TiMo2SiN2 (P4mm)

TiMo2SiN2 was built from CrMo2SiN2 (P4mm; itself made from NbCrN by substitution) by replacing Cr by Ti.

Method
r2SCAN: meta-GGA DFT (VASP), gave the structure
HSE06: hybrid DFT (VASP), at the r2SCAN geometry
PBEsol: plane-wave DFT (VASP), relaxed for itself
RPA@r2SCAN: random-phase approximation (VASP), at the r2SCAN geometry

Computing times, on virtual CPUs of a shared Intel Xeon server
Method | k-points | One run
r2SCAN (VASP) | 13×13×5 | 3.4 min on 1 CPU
PBEsol (VASP) | 13×13×5 | 87 s on 1 CPU
LAK (VASP) | 13×13×5 | 4.8 min on 1 CPU
HSE06 (VASP) | 10×10×4 | 19 min on 16 CPUs
RPA@r2SCAN (VASP) | n/a | 73 min on 16 CPUs
One run is the wall time to compute the 6-atom cell from scratch, at fixed geometry with those k-points, plus any analysis of its bands, orbitals and charges, which differs between methods. HSE06 (VASP) takes its exact exchange from every second k-point along each axis. The RPA's time for a cell covers about twenty starts of its program, on the primitive cell and several k-meshes, which count as one run.

A machine-learned potential finds that this structure, once disturbed, distorts and gains at least 77 meV per atom. The RPA's numerical error is about 5 meV per atom in a crystal with a clear gap and 15 in one without, or at times three times that, so it doesn't resolve smaller differences. HSE06 tends to make a metal's bands too wide and its moments too large, so a GGA is often nearer to measurement. The density of states is a broadened average over interpolated bands, and can be 20% or more from the value at the Fermi level itself.

Structure
Tetragonal, P4mm (No. 99), with a = 2.850 Å, c = 8.920 Å
N 1a (0, 0, 0.146), 1b (1/2, 1/2, 0.905)
Si 1b (1/2, 1/2, 0.593)
Ti 1a (0, 0, 0.392)
Mo 1b (1/2, 1/2, 0.158), 1a (0, 0, 0.806)

Stability
At 0 K, the machine-learned potential PET-OMat-S finds it unstable, with imaginary vibration at the zone centre (down to 43i cm⁻¹).

Properties
Formation energy (eV/atom): r2SCAN gives −0.292, PBEsol gives −0.385, RPA@r2SCAN gives −0.165
Volume per atom (Å³): r2SCAN gives 12.07, PBEsol gives 11.82
Density of states at E_F (states/eV per atom): r2SCAN gives 0.84, HSE06 gives 0.52, PBEsol gives 0.90

It has no band gap in r2SCAN, and the states at the Fermi level are mainly Mo d and Ti d. It has none in HSE06 either.